Relaxed structures: NbAsP

One point defect at a time was put into NbAsP: Nb-on-P antisite; P-on-As antisite; As-on-Nb antisite. The perfect cell has 36 atoms. Its lattice was held, and the atoms relaxed.

A neutral Nb-on-P antisite in NbAsP (C2/m), 36-atom cell, relaxed in PBEsol:
36
Lattice="0.7863 4.9826 6.5384 0.7863 -4.9826 6.5384 9.1436 0 -0.029" pbc="T T T"
As 3.298 0.007 0.669
Nb 0.758 0.051 1.256
P 1.544 -1.549 3.057
P 1.591 1.666 3.077
P 3.832 -1.555 3.398
Nb 6.433 -0.849 3.444
P 8.632 0.119 3.36
P 3.821 1.586 3.426
Nb 4.648 -3.268 5.119
Nb 9.216 -1.6 5.145
Nb 4.624 3.317 5.115
Nb 9.226 1.704 5.159
Nb 4.555 -0.002 5.275
As 6.591 1.583 5.644
As 2.052 -3.251 5.754
As 2.018 0.024 5.816
As 2.042 3.348 5.762
As 6.642 -1.645 5.93
As 8.639 -3.314 7.236
As 8.629 0.04 7.231
As 4.074 -1.708 7.302
As 4.027 1.691 7.253
As 8.629 3.414 7.259
Nb 6.009 3.277 7.743
Nb 6.05 -3.376 7.889
Nb 1.474 -1.643 7.898
Nb 6.033 0.021 7.91
Nb 1.463 1.723 7.879
P 6.936 -1.744 9.595
P 2.325 0.048 9.602
P 6.936 1.659 9.574
P 9.146 1.74 9.927
P 9.134 -1.637 9.953
P 4.51 0.025 9.974
Nb 9.98 0.047 11.662
As 7.393 0.01 12.291

A neutral P-on-As antisite in NbAsP (C2/m), 36-atom cell, relaxed in PBEsol:
36
Lattice="0.7863 4.9826 6.5384 0.7863 -4.9826 6.5384 9.1436 0 -0.029" pbc="T T T"
As 3.292 0 0.707
Nb 0.702 0 1.355
P 1.568 -1.662 3.086
P 6.126 0 3.089
P 1.568 1.662 3.086
P 3.776 -1.657 3.434
P 8.352 0 3.418
P 3.776 1.657 3.434
Nb 4.658 -3.32 5.162
Nb 9.243 -1.638 5.158
Nb 4.608 0 5.18
Nb 9.243 1.638 5.158
Nb 4.658 3.32 5.162
As 2.071 -3.32 5.809
As 6.634 -1.653 5.795
As 6.634 1.653 5.795
As 2.071 3.32 5.809
P 2.029 0 5.868
As 8.653 -3.318 7.228
As 4.076 -1.661 7.248
As 8.653 0 7.241
As 4.076 1.661 7.248
As 8.653 3.318 7.228
Nb 6.061 -3.32 7.884
Nb 1.497 -1.648 7.881
Nb 6.066 0 7.882
Nb 1.497 1.648 7.881
Nb 6.061 3.32 7.884
P 6.942 -1.663 9.612
P 2.364 0 9.626
P 6.942 1.663 9.612
P 9.16 -1.671 9.955
P 4.578 0 9.97
P 9.16 1.671 9.955
Nb 10.016 0 11.684
As 7.428 0 12.339

A neutral As-on-Nb antisite in NbAsP (C2/m), 36-atom cell, relaxed in PBEsol:
36
Lattice="0.7863 4.9826 6.5384 0.7863 -4.9826 6.5384 9.1436 0 -0.029" pbc="T T T"
As 3.343 0 0.667
As 1.116 0 1.864
P 6.062 0 3.064
P 1.663 -1.854 3.173
P 1.663 1.854 3.173
P 3.849 -1.676 3.433
P 3.849 1.676 3.433
P 8.21 0 3.51
Nb 9.19 -1.644 5.087
Nb 9.19 1.644 5.087
Nb 4.634 -3.329 5.161
Nb 4.62 0 5.17
Nb 4.634 3.329 5.161
As 2.026 -3.312 5.744
As 2.026 3.312 5.744
As 6.635 -1.672 5.81
As 2.04 0 5.766
As 6.635 1.672 5.81
As 8.661 -3.315 7.192
As 4.059 -1.663 7.24
As 8.618 0 7.186
As 4.059 1.663 7.24
As 8.661 3.315 7.192
Nb 6.058 -3.311 7.856
Nb 1.473 -1.623 7.869
Nb 6.043 0 7.865
Nb 1.473 1.623 7.869
Nb 6.058 3.311 7.856
P 6.91 -1.659 9.6
P 2.35 0 9.622
P 6.91 1.659 9.6
P 9.111 -1.629 9.929
P 9.111 1.629 9.929
P 4.562 0 9.954
Nb 9.991 0 11.68
As 7.4 0 12.322
